Relaxed structures: CsSr2Nb3O10

In CsSr2Nb3O10, every Cs atom was replaced by Na or K. Each began in the structure of CsSr2Nb3O10, and the atoms and the lattice relaxed within its symmetry.

NaSr2Nb3O10 (P4/mmm), unstable to distortion according to a learned potential, relaxed in PBEsol:
{"group": "P4/mmm", "cell": {"a": 3.909, "c": 15.016}, "sites": [["Na", "1a", 0, 0, 0], ["Nb", "1d", 0.5, 0.5, 0.5], ["Nb", "2h", 0.5, 0.5, 0.2107], ["O", "2e", 0, 0.5, 0.5], ["O", "2h", 0.5, 0.5, 0.093], ["O", "2h", 0.5, 0.5, 0.37], ["O", "4i", 0, 0.5, 0.2384], ["Sr", "2g", 0, 0, 0.3525]]}

KSr2Nb3O10 (P4/mmm), unstable to distortion according to a learned potential, relaxed in PBEsol:
{"group": "P4/mmm", "cell": {"a": 3.918, "c": 15.086}, "sites": [["K", "1a", 0, 0, 0], ["Nb", "1d", 0.5, 0.5, 0.5], ["Nb", "2h", 0.5, 0.5, 0.2128], ["O", "2e", 0, 0.5, 0.5], ["O", "2h", 0.5, 0.5, 0.0958], ["O", "2h", 0.5, 0.5, 0.3708], ["O", "4i", 0, 0.5, 0.2402], ["Sr", "2g", 0, 0, 0.3534]]}

KSr2Nb3O10 (P4/mmm), unstable to distortion according to a learned potential, relaxed in r2SCAN+D3(BJ)-ATM:
{"group": "P4/mmm", "cell": {"a": 3.919, "c": 15.104}, "sites": [["K", "1a", 0, 0, 0], ["Nb", "1d", 0.5, 0.5, 0.5], ["Nb", "2h", 0.5, 0.5, 0.2108], ["O", "2e", 0, 0.5, 0.5], ["O", "2h", 0.5, 0.5, 0.0943], ["O", "2h", 0.5, 0.5, 0.3709], ["O", "4i", 0, 0.5, 0.2387], ["Sr", "2g", 0, 0, 0.3533]]}
